Relaxed structures: MgAl2O4

A uniaxial stress strained MgAl2O4 along [11-20]. Positive strain is tensile. Indices refer to the conventional cell of the ordered crystal (R3m). On the cubic axes of the simpler crystal in which Mg and Al aren't told apart, [11-20] is of the type <110>. The atoms and the rest of the lattice relaxed, so that the only stress is the imposed one.

MgAl2O4 (R3m), relaxed in HSE06:
{"group": "R3m", "cell": {"a": 5.709, "c": 55.969}, "sites": [["Al", "3a", 0, 0, 0.0002], ["Al", "3a", 0, 0, 0.2505], ["Al", "3a", 0, 0, 0.7501], ["Al", "3a", 0, 0, 0.8443], ["Al", "9b", 0.0001, 0.5, 0.3752], ["Al", "9b", 0.0006, 0.5003, 0.6252], ["Al", "9b", 0.0046, 0.5023, 0.8752], ["Al", "9b", 0.0055, 0.5027, 0.1247], ["Mg", "3a", 0, 0, 0.0946], ["Mg", "3a", 0, 0, 0.1551], ["Mg", "3a", 0, 0, 0.3439], ["Mg", "3a", 0, 0, 0.4058], ["Mg", "3a", 0, 0, 0.4991], ["Mg", "3a", 0, 0, 0.5935], ["Mg", "3a", 0, 0, 0.6564], ["Mg", "3a", 0, 0, 0.9063], ["O", "3a", 0, 0, 0.0594], ["O", "3a", 0, 0, 0.1907], ["O", "3a", 0, 0, 0.3091], ["O", "3a", 0, 0, 0.44], ["O", "3a", 0, 0, 0.5581], ["O", "3a", 0, 0, 0.6909], ["O", "3a", 0, 0, 0.8121], ["O", "3a", 0, 0, 0.9409], ["O", "9b", 0.007, 0.5035, 0.1896], ["O", "9b", 0.0355, 0.5178, 0.9387], ["O", "9b", 0.0366, 0.5183, 0.6887], ["O", "9b", 0.0414, 0.5207, 0.4387], ["O", "9b", 0.1795, 0.359, 0.1427], ["O", "9b", 0.1848, 0.3696, 0.6447], ["O", "9b", 0.185, 0.37, 0.3946], ["O", "9b", 0.1858, 0.3716, 0.8951]]}

MgAl2O4 (R3m), relaxed in PBEsol:
{"group": "R3m", "cell": {"a": 5.729, "c": 56.165}, "sites": [["Al", "3a", 0, 0, 0.0002], ["Al", "3a", 0, 0, 0.2505], ["Al", "3a", 0, 0, 0.7501], ["Al", "3a", 0, 0, 0.8443], ["Al", "9b", 0, 0.5, 0.3752], ["Al", "9b", 0.0006, 0.5003, 0.6252], ["Al", "9b", 0.0045, 0.5023, 0.8752], ["Al", "9b", 0.0053, 0.5027, 0.1247], ["Mg", "3a", 0, 0, 0.0947], ["Mg", "3a", 0, 0, 0.1552], ["Mg", "3a", 0, 0, 0.3439], ["Mg", "3a", 0, 0, 0.4058], ["Mg", "3a", 0, 0, 0.4991], ["Mg", "3a", 0, 0, 0.5935], ["Mg", "3a", 0, 0, 0.6564], ["Mg", "3a", 0, 0, 0.9063], ["O", "3a", 0, 0, 0.0595], ["O", "3a", 0, 0, 0.1907], ["O", "3a", 0, 0, 0.3091], ["O", "3a", 0, 0, 0.44], ["O", "3a", 0, 0, 0.5582], ["O", "3a", 0, 0, 0.6909], ["O", "3a", 0, 0, 0.812], ["O", "3a", 0, 0, 0.9409], ["O", "9b", 0.0073, 0.5037, 0.1895], ["O", "9b", 0.0353, 0.5176, 0.9387], ["O", "9b", 0.0364, 0.5182, 0.6887], ["O", "9b", 0.0412, 0.5206, 0.4387], ["O", "9b", 0.1794, 0.3588, 0.1428], ["O", "9b", 0.1847, 0.3694, 0.6447], ["O", "9b", 0.1849, 0.3697, 0.3946], ["O", "9b", 0.1857, 0.3714, 0.8951]]}

MgAl2O4 (R3m), relaxed in r2SCAN:
{"group": "R3m", "cell": {"a": 5.714, "c": 56.017}, "sites": [["Al", "3a", 0, 0, 0.1557], ["Al", "3a", 0, 0, 0.2499], ["Al", "3a", 0, 0, 0.7496], ["Al", "3a", 0, 0, 0.9998], ["Al", "9b", 0.1667, 0.3334, 0.9582], ["Al", "9b", 0.1669, 0.3339, 0.7082], ["Al", "9b", 0.1689, 0.3378, 0.4582], ["Al", "9b", 0.1694, 0.3388, 0.2087], ["Mg", "3a", 0, 0, 0.0937], ["Mg", "3a", 0, 0, 0.3436], ["Mg", "3a", 0, 0, 0.4065], ["Mg", "3a", 0, 0, 0.5009], ["Mg", "3a", 0, 0, 0.5942], ["Mg", "3a", 0, 0, 0.6561], ["Mg", "3a", 0, 0, 0.8449], ["Mg", "3a", 0, 0, 0.9054], ["O", "3a", 0, 0, 0.0591], ["O", "3a", 0, 0, 0.188], ["O", "3a", 0, 0, 0.3091], ["O", "3a", 0, 0, 0.4419], ["O", "3a", 0, 0, 0.56], ["O", "3a", 0, 0, 0.6909], ["O", "3a", 0, 0, 0.8093], ["O", "3a", 0, 0, 0.9406], ["O", "9b", 0.0256, 0.5128, 0.1906], ["O", "9b", 0.0362, 0.5181, 0.6886], ["O", "9b", 0.0365, 0.5183, 0.9387], ["O", "9b", 0.0381, 0.519, 0.4383], ["O", "9b", 0.1702, 0.3405, 0.1438], ["O", "9b", 0.1844, 0.3688, 0.3947], ["O", "9b", 0.1849, 0.3698, 0.6447], ["O", "9b", 0.1873, 0.3746, 0.8946]]}

MgAl2O4 (R3m), relaxed in HSEsol:
{"group": "R3m", "cell": {"a": 5.679, "c": 55.672}, "sites": [["Al", "3a", 0, 0, 0.1558], ["Al", "3a", 0, 0, 0.2499], ["Al", "3a", 0, 0, 0.7496], ["Al", "3a", 0, 0, 0.9998], ["Al", "9b", 0.1667, 0.3334, 0.9582], ["Al", "9b", 0.1669, 0.3339, 0.7082], ["Al", "9b", 0.1689, 0.3377, 0.4582], ["Al", "9b", 0.1693, 0.3386, 0.2086], ["Mg", "3a", 0, 0, 0.0937], ["Mg", "3a", 0, 0, 0.3436], ["Mg", "3a", 0, 0, 0.4065], ["Mg", "3a", 0, 0, 0.5009], ["Mg", "3a", 0, 0, 0.5942], ["Mg", "3a", 0, 0, 0.6561], ["Mg", "3a", 0, 0, 0.8448], ["Mg", "3a", 0, 0, 0.9053], ["O", "3a", 0, 0, 0.0591], ["O", "3a", 0, 0, 0.188], ["O", "3a", 0, 0, 0.3091], ["O", "3a", 0, 0, 0.4418], ["O", "3a", 0, 0, 0.56], ["O", "3a", 0, 0, 0.6909], ["O", "3a", 0, 0, 0.8093], ["O", "3a", 0, 0, 0.9406], ["O", "9b", 0.0256, 0.5128, 0.1906], ["O", "9b", 0.0363, 0.5181, 0.6886], ["O", "9b", 0.0366, 0.5183, 0.9387], ["O", "9b", 0.0382, 0.5191, 0.4383], ["O", "9b", 0.1703, 0.3406, 0.1438], ["O", "9b", 0.1844, 0.3688, 0.3947], ["O", "9b", 0.185, 0.3699, 0.6447], ["O", "9b", 0.1873, 0.3747, 0.8946]]}

MgAl2O4 (R3m), -1.2% uniaxial strain along [11-20], relaxed in HSE06:
{"group": "Cm", "cell": {"a": 9.932, "b": 5.64, "c": 18.958, "beta": 99.64}, "sites": [["Al", "2a", 0.1248, 0, 0.8745], ["Al", "2a", 0.1272, 0.5, 0.3745], ["Al", "2a", 0.1561, 0, 0.4673], ["Al", "2a", 0.2497, 0.5, 0.2486], ["Al", "2a", 0.2498, 0, 0.7498], ["Al", "2a", 0.3752, 0.5, 0.1245], ["Al", "2a", 0.3782, 0, 0.6261], ["Al", "2a", 0.4998, 0.5, 0.9993], ["Al", "4b", 0.1238, 0.2537, 0.6259], ["Al", "4b", 0.1247, 0.2496, 0.1244], ["Al", "4b", 0.3736, 0.2531, 0.3744], ["Al", "4b", 0.3747, 0.25, 0.8745], ["Mg", "2a", 0.0009, 0.5, 0.5029], ["Mg", "2a", 0.0929, 0, 0.2807], ["Mg", "2a", 0.0931, 0.5, 0.7822], ["Mg", "2a", 0.1571, 0.5, 0.9686], ["Mg", "2a", 0.3427, 0, 0.0304], ["Mg", "2a", 0.3438, 0.5, 0.5344], ["Mg", "2a", 0.4062, 0.5, 0.7164], ["Mg", "2a", 0.4075, 0, 0.2197], ["O", "2a", 0.0581, 0, 0.1772], ["O", "2a", 0.0589, 0.5, 0.68], ["O", "2a", 0.0799, 0.5, 0.1845], ["O", "2a", 0.0825, 0, 0.6843], ["O", "2a", 0.1699, 0, 0.0653], ["O", "2a", 0.1768, 0.5, 0.5712], ["O", "2a", 0.1885, 0, 0.5639], ["O", "2a", 0.192, 0.5, 0.0727], ["O", "2a", 0.308, 0, 0.9273], ["O", "2a", 0.3088, 0.5, 0.4278], ["O", "2a", 0.3146, 0, 0.4318], ["O", "2a", 0.3303, 0.5, 0.9345], ["O", "2a", 0.4188, 0.5, 0.3144], ["O", "2a", 0.4197, 0, 0.8157], ["O", "2a", 0.4416, 0.5, 0.8218], ["O", "2a", 0.4429, 0, 0.3256], ["O", "4b", 0.0516, 0.2241, 0.9338], ["O", "4b", 0.0585, 0.2549, 0.4312], ["O", "4b", 0.1985, 0.2241, 0.8165], ["O", "4b", 0.1986, 0.2771, 0.315], ["O", "4b", 0.3002, 0.2205, 0.6835], ["O", "4b", 0.3019, 0.2751, 0.1838], ["O", "4b", 0.4475, 0.2323, 0.5721], ["O", "4b", 0.4484, 0.2757, 0.066]]}

MgAl2O4 (R3m), -1.2% uniaxial strain along [11-20], relaxed in PBEsol:
{"group": "Cm", "cell": {"a": 9.968, "b": 5.661, "c": 19.025, "beta": 99.63}, "sites": [["Al", "2a", 0.1248, 0, 0.8745], ["Al", "2a", 0.1273, 0.5, 0.3746], ["Al", "2a", 0.1561, 0, 0.4674], ["Al", "2a", 0.2497, 0.5, 0.2487], ["Al", "2a", 0.2498, 0, 0.7498], ["Al", "2a", 0.3752, 0.5, 0.1245], ["Al", "2a", 0.3781, 0, 0.6261], ["Al", "2a", 0.4998, 0.5, 0.9993], ["Al", "4b", 0.1238, 0.2536, 0.6258], ["Al", "4b", 0.1247, 0.2496, 0.1245], ["Al", "4b", 0.3737, 0.2531, 0.3745], ["Al", "4b", 0.3747, 0.25, 0.8745], ["Mg", "2a", 0.0008, 0.5, 0.5028], ["Mg", "2a", 0.0929, 0, 0.2808], ["Mg", "2a", 0.0931, 0.5, 0.7822], ["Mg", "2a", 0.1571, 0.5, 0.9686], ["Mg", "2a", 0.3427, 0, 0.0304], ["Mg", "2a", 0.3437, 0.5, 0.5342], ["Mg", "2a", 0.4062, 0.5, 0.7163], ["Mg", "2a", 0.4075, 0, 0.2198], ["O", "2a", 0.0581, 0, 0.1773], ["O", "2a", 0.0588, 0.5, 0.68], ["O", "2a", 0.0798, 0.5, 0.1845], ["O", "2a", 0.0824, 0, 0.6844], ["O", "2a", 0.17, 0, 0.0653], ["O", "2a", 0.1769, 0.5, 0.5711], ["O", "2a", 0.1886, 0, 0.5641], ["O", "2a", 0.1921, 0.5, 0.0727], ["O", "2a", 0.308, 0, 0.9273], ["O", "2a", 0.3087, 0.5, 0.4279], ["O", "2a", 0.3147, 0, 0.4319], ["O", "2a", 0.3302, 0.5, 0.9345], ["O", "2a", 0.4189, 0.5, 0.3143], ["O", "2a", 0.4197, 0, 0.8156], ["O", "2a", 0.4416, 0.5, 0.8217], ["O", "2a", 0.443, 0, 0.3255], ["O", "4b", 0.0515, 0.2244, 0.9338], ["O", "4b", 0.0584, 0.255, 0.4312], ["O", "4b", 0.1985, 0.2244, 0.8165], ["O", "4b", 0.1986, 0.2769, 0.315], ["O", "4b", 0.3001, 0.2207, 0.6835], ["O", "4b", 0.302, 0.2749, 0.1838], ["O", "4b", 0.4475, 0.2325, 0.572], ["O", "4b", 0.4484, 0.2754, 0.066]]}

MgAl2O4 (R3m), -1.2% uniaxial strain along [11-20], relaxed in r2SCAN:
{"group": "Cm", "cell": {"a": 9.941, "b": 5.646, "c": 18.974, "beta": 99.64}, "sites": [["Al", "2a", 0.1248, 0, 0.8745], ["Al", "2a", 0.1272, 0.5, 0.3746], ["Al", "2a", 0.1561, 0, 0.4674], ["Al", "2a", 0.2497, 0.5, 0.2487], ["Al", "2a", 0.2497, 0, 0.7497], ["Al", "2a", 0.3752, 0.5, 0.1245], ["Al", "2a", 0.3782, 0, 0.6261], ["Al", "2a", 0.4998, 0.5, 0.9993], ["Al", "4b", 0.1238, 0.2537, 0.6258], ["Al", "4b", 0.1247, 0.2496, 0.1245], ["Al", "4b", 0.3737, 0.253, 0.3745], ["Al", "4b", 0.3747, 0.25, 0.8744], ["Mg", "2a", 0.0008, 0.5, 0.5028], ["Mg", "2a", 0.0929, 0, 0.2807], ["Mg", "2a", 0.0931, 0.5, 0.7822], ["Mg", "2a", 0.1571, 0.5, 0.9686], ["Mg", "2a", 0.3427, 0, 0.0304], ["Mg", "2a", 0.3437, 0.5, 0.5342], ["Mg", "2a", 0.4062, 0.5, 0.7164], ["Mg", "2a", 0.4075, 0, 0.2198], ["O", "2a", 0.0581, 0, 0.1772], ["O", "2a", 0.0589, 0.5, 0.68], ["O", "2a", 0.0798, 0.5, 0.1845], ["O", "2a", 0.0824, 0, 0.6843], ["O", "2a", 0.1699, 0, 0.0653], ["O", "2a", 0.1768, 0.5, 0.5711], ["O", "2a", 0.1885, 0, 0.564], ["O", "2a", 0.192, 0.5, 0.0727], ["O", "2a", 0.308, 0, 0.9273], ["O", "2a", 0.3088, 0.5, 0.4278], ["O", "2a", 0.3147, 0, 0.4319], ["O", "2a", 0.3302, 0.5, 0.9345], ["O", "2a", 0.4189, 0.5, 0.3144], ["O", "2a", 0.4197, 0, 0.8157], ["O", "2a", 0.4416, 0.5, 0.8218], ["O", "2a", 0.4429, 0, 0.3256], ["O", "4b", 0.0516, 0.2242, 0.9338], ["O", "4b", 0.0585, 0.255, 0.4313], ["O", "4b", 0.1984, 0.2242, 0.8164], ["O", "4b", 0.1985, 0.277, 0.315], ["O", "4b", 0.3002, 0.2206, 0.6835], ["O", "4b", 0.302, 0.275, 0.1838], ["O", "4b", 0.4475, 0.2324, 0.572], ["O", "4b", 0.4483, 0.2756, 0.066]]}

MgAl2O4 (R3m), -1.2% uniaxial strain along [11-20], relaxed in HSEsol:
{"group": "Cm", "cell": {"a": 9.879, "b": 5.611, "c": 18.858, "beta": 99.64}, "sites": [["Al", "2a", 0.1248, 0, 0.8745], ["Al", "2a", 0.1272, 0.5, 0.3746], ["Al", "2a", 0.1562, 0, 0.4675], ["Al", "2a", 0.2497, 0.5, 0.2487], ["Al", "2a", 0.2498, 0, 0.7498], ["Al", "2a", 0.3752, 0.5, 0.1245], ["Al", "2a", 0.378, 0, 0.6261], ["Al", "2a", 0.4998, 0.5, 0.9993], ["Al", "4b", 0.1238, 0.2536, 0.6258], ["Al", "4b", 0.1248, 0.2496, 0.1245], ["Al", "4b", 0.3737, 0.253, 0.3745], ["Al", "4b", 0.3747, 0.25, 0.8745], ["Mg", "2a", 0.0008, 0.5, 0.5027], ["Mg", "2a", 0.0929, 0, 0.2808], ["Mg", "2a", 0.0931, 0.5, 0.7822], ["Mg", "2a", 0.1571, 0.5, 0.9686], ["Mg", "2a", 0.3427, 0, 0.0304], ["Mg", "2a", 0.3437, 0.5, 0.5342], ["Mg", "2a", 0.4062, 0.5, 0.7164], ["Mg", "2a", 0.4075, 0, 0.2198], ["O", "2a", 0.0581, 0, 0.1772], ["O", "2a", 0.0588, 0.5, 0.6799], ["O", "2a", 0.0799, 0.5, 0.1845], ["O", "2a", 0.0824, 0, 0.6844], ["O", "2a", 0.1699, 0, 0.0653], ["O", "2a", 0.1768, 0.5, 0.571], ["O", "2a", 0.1886, 0, 0.5641], ["O", "2a", 0.1921, 0.5, 0.0727], ["O", "2a", 0.3079, 0, 0.9273], ["O", "2a", 0.3087, 0.5, 0.4278], ["O", "2a", 0.3147, 0, 0.4319], ["O", "2a", 0.3303, 0.5, 0.9345], ["O", "2a", 0.4188, 0.5, 0.3144], ["O", "2a", 0.4196, 0, 0.8157], ["O", "2a", 0.4417, 0.5, 0.8218], ["O", "2a", 0.443, 0, 0.3255], ["O", "4b", 0.0515, 0.2242, 0.9337], ["O", "4b", 0.0584, 0.255, 0.4312], ["O", "4b", 0.1985, 0.2242, 0.8165], ["O", "4b", 0.1986, 0.277, 0.3151], ["O", "4b", 0.3001, 0.2206, 0.6835], ["O", "4b", 0.3019, 0.275, 0.1838], ["O", "4b", 0.4475, 0.2324, 0.572], ["O", "4b", 0.4484, 0.2756, 0.0661]]}

MgAl2O4 (R3m), -2.4% uniaxial strain along [11-20], relaxed in HSE06:
{"group": "Cm", "cell": {"a": 9.975, "b": 5.572, "c": 18.971, "beta": 99.26}, "sites": [["Al", "2a", 0.1247, 0, 0.8745], ["Al", "2a", 0.1274, 0.5, 0.3746], ["Al", "2a", 0.1565, 0, 0.4675], ["Al", "2a", 0.2496, 0, 0.7498], ["Al", "2a", 0.2498, 0.5, 0.2487], ["Al", "2a", 0.3752, 0.5, 0.1245], ["Al", "2a", 0.3784, 0, 0.6263], ["Al", "2a", 0.4998, 0.5, 0.9993], ["Al", "4b", 0.1236, 0.2533, 0.6258], ["Al", "4b", 0.1248, 0.2496, 0.1244], ["Al", "4b", 0.3736, 0.2528, 0.3744], ["Al", "4b", 0.3747, 0.25, 0.8745], ["Mg", "2a", 0.0008, 0.5, 0.5029], ["Mg", "2a", 0.0921, 0.5, 0.7819], ["Mg", "2a", 0.0921, 0, 0.2804], ["Mg", "2a", 0.158, 0.5, 0.9689], ["Mg", "2a", 0.3419, 0, 0.0301], ["Mg", "2a", 0.3428, 0.5, 0.5341], ["Mg", "2a", 0.4071, 0.5, 0.7167], ["Mg", "2a", 0.4085, 0, 0.22], ["O", "2a", 0.0571, 0, 0.1771], ["O", "2a", 0.0578, 0.5, 0.6799], ["O", "2a", 0.0806, 0.5, 0.185], ["O", "2a", 0.083, 0, 0.6849], ["O", "2a", 0.1693, 0, 0.0648], ["O", "2a", 0.176, 0.5, 0.5706], ["O", "2a", 0.189, 0, 0.5639], ["O", "2a", 0.1932, 0.5, 0.0728], ["O", "2a", 0.3069, 0, 0.9272], ["O", "2a", 0.3082, 0.5, 0.4278], ["O", "2a", 0.3151, 0, 0.4323], ["O", "2a", 0.3309, 0.5, 0.935], ["O", "2a", 0.4184, 0.5, 0.3139], ["O", "2a", 0.4189, 0, 0.8152], ["O", "2a", 0.4426, 0.5, 0.8219], ["O", "2a", 0.444, 0, 0.3255], ["O", "4b", 0.0509, 0.2257, 0.9336], ["O", "4b", 0.0583, 0.2545, 0.4311], ["O", "4b", 0.199, 0.2257, 0.8167], ["O", "4b", 0.1993, 0.2756, 0.3152], ["O", "4b", 0.2994, 0.2221, 0.6833], ["O", "4b", 0.3014, 0.2736, 0.1835], ["O", "4b", 0.4481, 0.2339, 0.5724], ["O", "4b", 0.449, 0.2741, 0.0662]]}

MgAl2O4 (R3m), -2.4% uniaxial strain along [11-20], relaxed in PBEsol:
{"group": "Cm", "cell": {"a": 10.012, "b": 5.592, "c": 19.037, "beta": 99.26}, "sites": [["Al", "2a", 0.1247, 0, 0.8745], ["Al", "2a", 0.1274, 0.5, 0.3746], ["Al", "2a", 0.1565, 0, 0.4676], ["Al", "2a", 0.2496, 0, 0.7498], ["Al", "2a", 0.2499, 0.5, 0.2487], ["Al", "2a", 0.3753, 0.5, 0.1245], ["Al", "2a", 0.3781, 0, 0.6262], ["Al", "2a", 0.4998, 0.5, 0.9993], ["Al", "4b", 0.1236, 0.2533, 0.6258], ["Al", "4b", 0.1248, 0.2496, 0.1245], ["Al", "4b", 0.3737, 0.2528, 0.3744], ["Al", "4b", 0.3747, 0.25, 0.8745], ["Mg", "2a", 0.0007, 0.5, 0.5028], ["Mg", "2a", 0.092, 0.5, 0.7819], ["Mg", "2a", 0.0922, 0, 0.2805], ["Mg", "2a", 0.1581, 0.5, 0.9689], ["Mg", "2a", 0.3419, 0, 0.0301], ["Mg", "2a", 0.3425, 0.5, 0.534], ["Mg", "2a", 0.407, 0.5, 0.7166], ["Mg", "2a", 0.4086, 0, 0.22], ["O", "2a", 0.0571, 0, 0.1772], ["O", "2a", 0.0576, 0.5, 0.6799], ["O", "2a", 0.0806, 0.5, 0.1851], ["O", "2a", 0.0828, 0, 0.685], ["O", "2a", 0.1694, 0, 0.0647], ["O", "2a", 0.1759, 0.5, 0.5704], ["O", "2a", 0.1892, 0, 0.5641], ["O", "2a", 0.1933, 0.5, 0.0727], ["O", "2a", 0.3068, 0, 0.9273], ["O", "2a", 0.3082, 0.5, 0.4279], ["O", "2a", 0.3153, 0, 0.4324], ["O", "2a", 0.3309, 0.5, 0.9351], ["O", "2a", 0.4185, 0.5, 0.3139], ["O", "2a", 0.419, 0, 0.8151], ["O", "2a", 0.4427, 0.5, 0.8218], ["O", "2a", 0.4441, 0, 0.3255], ["O", "4b", 0.0509, 0.226, 0.9335], ["O", "4b", 0.0581, 0.2546, 0.4311], ["O", "4b", 0.1991, 0.226, 0.8167], ["O", "4b", 0.1994, 0.2753, 0.3152], ["O", "4b", 0.2993, 0.2224, 0.6832], ["O", "4b", 0.3015, 0.2733, 0.1835], ["O", "4b", 0.448, 0.2342, 0.5723], ["O", "4b", 0.4492, 0.2738, 0.0663]]}

MgAl2O4 (R3m), -2.4% uniaxial strain along [11-20], relaxed in r2SCAN:
{"group": "Cm", "cell": {"a": 9.983, "b": 5.577, "c": 18.987, "beta": 99.27}, "sites": [["Al", "2a", 0.1247, 0, 0.8745], ["Al", "2a", 0.1273, 0.5, 0.3746], ["Al", "2a", 0.1565, 0, 0.4677], ["Al", "2a", 0.2496, 0, 0.7497], ["Al", "2a", 0.2499, 0.5, 0.2487], ["Al", "2a", 0.3752, 0.5, 0.1245], ["Al", "2a", 0.3783, 0, 0.6262], ["Al", "2a", 0.4998, 0.5, 0.9993], ["Al", "4b", 0.1236, 0.2533, 0.6258], ["Al", "4b", 0.1248, 0.2496, 0.1244], ["Al", "4b", 0.3737, 0.2527, 0.3745], ["Al", "4b", 0.3746, 0.25, 0.8744], ["Mg", "2a", 0.0007, 0.5, 0.5028], ["Mg", "2a", 0.092, 0.5, 0.7819], ["Mg", "2a", 0.0921, 0, 0.2804], ["Mg", "2a", 0.158, 0.5, 0.9689], ["Mg", "2a", 0.3419, 0, 0.0301], ["Mg", "2a", 0.3427, 0.5, 0.534], ["Mg", "2a", 0.4071, 0.5, 0.7167], ["Mg", "2a", 0.4085, 0, 0.22], ["O", "2a", 0.0571, 0, 0.1771], ["O", "2a", 0.0578, 0.5, 0.6799], ["O", "2a", 0.0806, 0.5, 0.185], ["O", "2a", 0.0829, 0, 0.6849], ["O", "2a", 0.1694, 0, 0.0648], ["O", "2a", 0.176, 0.5, 0.5705], ["O", "2a", 0.189, 0, 0.5641], ["O", "2a", 0.1932, 0.5, 0.0727], ["O", "2a", 0.3069, 0, 0.9272], ["O", "2a", 0.3083, 0.5, 0.4278], ["O", "2a", 0.3152, 0, 0.4324], ["O", "2a", 0.3309, 0.5, 0.935], ["O", "2a", 0.4186, 0.5, 0.314], ["O", "2a", 0.419, 0, 0.8151], ["O", "2a", 0.4426, 0.5, 0.8218], ["O", "2a", 0.444, 0, 0.3255], ["O", "4b", 0.0509, 0.2259, 0.9335], ["O", "4b", 0.0583, 0.2546, 0.4312], ["O", "4b", 0.199, 0.2259, 0.8167], ["O", "4b", 0.1993, 0.2754, 0.3152], ["O", "4b", 0.2994, 0.2223, 0.6833], ["O", "4b", 0.3015, 0.2735, 0.1836], ["O", "4b", 0.448, 0.234, 0.5723], ["O", "4b", 0.449, 0.2739, 0.0662]]}

MgAl2O4 (R3m), -2.4% uniaxial strain along [11-20], relaxed in HSEsol:
{"group": "Cm", "cell": {"a": 9.922, "b": 5.542, "c": 18.872, "beta": 99.27}, "sites": [["Al", "2a", 0.1247, 0, 0.8745], ["Al", "2a", 0.1274, 0.5, 0.3746], ["Al", "2a", 0.1565, 0, 0.4677], ["Al", "2a", 0.2496, 0, 0.7498], ["Al", "2a", 0.2499, 0.5, 0.2487], ["Al", "2a", 0.3752, 0.5, 0.1245], ["Al", "2a", 0.3781, 0, 0.6262], ["Al", "2a", 0.4998, 0.5, 0.9993], ["Al", "4b", 0.1236, 0.2532, 0.6258], ["Al", "4b", 0.1248, 0.2497, 0.1245], ["Al", "4b", 0.3737, 0.2527, 0.3745], ["Al", "4b", 0.3747, 0.25, 0.8745], ["Mg", "2a", 0.0007, 0.5, 0.5028], ["Mg", "2a", 0.092, 0.5, 0.7819], ["Mg", "2a", 0.0921, 0, 0.2804], ["Mg", "2a", 0.158, 0.5, 0.9689], ["Mg", "2a", 0.3419, 0, 0.0301], ["Mg", "2a", 0.3426, 0.5, 0.5339], ["Mg", "2a", 0.4071, 0.5, 0.7167], ["Mg", "2a", 0.4086, 0, 0.22], ["O", "2a", 0.057, 0, 0.1771], ["O", "2a", 0.0577, 0.5, 0.6799], ["O", "2a", 0.0807, 0.5, 0.1851], ["O", "2a", 0.0829, 0, 0.685], ["O", "2a", 0.1693, 0, 0.0648], ["O", "2a", 0.1759, 0.5, 0.5704], ["O", "2a", 0.1892, 0, 0.5642], ["O", "2a", 0.1933, 0.5, 0.0728], ["O", "2a", 0.3068, 0, 0.9272], ["O", "2a", 0.3081, 0.5, 0.4278], ["O", "2a", 0.3153, 0, 0.4324], ["O", "2a", 0.331, 0.5, 0.9351], ["O", "2a", 0.4185, 0.5, 0.3139], ["O", "2a", 0.4189, 0, 0.8151], ["O", "2a", 0.4427, 0.5, 0.8219], ["O", "2a", 0.4441, 0, 0.3255], ["O", "4b", 0.0508, 0.2259, 0.9335], ["O", "4b", 0.0581, 0.2546, 0.4311], ["O", "4b", 0.1991, 0.2259, 0.8167], ["O", "4b", 0.1994, 0.2754, 0.3153], ["O", "4b", 0.2993, 0.2223, 0.6832], ["O", "4b", 0.3014, 0.2734, 0.1835], ["O", "4b", 0.448, 0.234, 0.5723], ["O", "4b", 0.4492, 0.2739, 0.0663]]}

MgAl2O4 (R3m), -3.6% uniaxial strain along [11-20], relaxed in HSE06:
{"group": "Cm", "cell": {"a": 10.017, "b": 5.503, "c": 18.985, "beta": 98.91}, "sites": [["Al", "2a", 0.1247, 0, 0.8745], ["Al", "2a", 0.1275, 0.5, 0.3747], ["Al", "2a", 0.1569, 0, 0.4677], ["Al", "2a", 0.2494, 0, 0.7498], ["Al", "2a", 0.2499, 0.5, 0.2487], ["Al", "2a", 0.3752, 0.5, 0.1245], ["Al", "2a", 0.3785, 0, 0.6264], ["Al", "2a", 0.4998, 0.5, 0.9993], ["Al", "4b", 0.1235, 0.253, 0.6257], ["Al", "4b", 0.1248, 0.2497, 0.1244], ["Al", "4b", 0.3735, 0.2525, 0.3743], ["Al", "4b", 0.3746, 0.25, 0.8745], ["Mg", "2a", 0.0008, 0.5, 0.5029], ["Mg", "2a", 0.0911, 0.5, 0.7816], ["Mg", "2a", 0.0914, 0, 0.28], ["Mg", "2a", 0.1589, 0.5, 0.9691], ["Mg", "2a", 0.3411, 0, 0.0298], ["Mg", "2a", 0.3418, 0.5, 0.5338], ["Mg", "2a", 0.4079, 0.5, 0.717], ["Mg", "2a", 0.4094, 0, 0.2202], ["O", "2a", 0.0561, 0, 0.177], ["O", "2a", 0.0568, 0.5, 0.6799], ["O", "2a", 0.0813, 0.5, 0.1855], ["O", "2a", 0.0834, 0, 0.6855], ["O", "2a", 0.1688, 0, 0.0643], ["O", "2a", 0.1752, 0.5, 0.57], ["O", "2a", 0.1894, 0, 0.564], ["O", "2a", 0.1943, 0.5, 0.0728], ["O", "2a", 0.3058, 0, 0.9272], ["O", "2a", 0.3077, 0.5, 0.4277], ["O", "2a", 0.3157, 0, 0.4328], ["O", "2a", 0.3315, 0.5, 0.9356], ["O", "2a", 0.4181, 0.5, 0.3135], ["O", "2a", 0.4182, 0, 0.8147], ["O", "2a", 0.4436, 0.5, 0.8219], ["O", "2a", 0.445, 0, 0.3255], ["O", "4b", 0.0503, 0.2274, 0.9333], ["O", "4b", 0.0581, 0.2541, 0.431], ["O", "4b", 0.1996, 0.2274, 0.8169], ["O", "4b", 0.2, 0.274, 0.3154], ["O", "4b", 0.2987, 0.2237, 0.6831], ["O", "4b", 0.3009, 0.272, 0.1833], ["O", "4b", 0.4486, 0.2354, 0.5726], ["O", "4b", 0.4497, 0.2724, 0.0664]]}
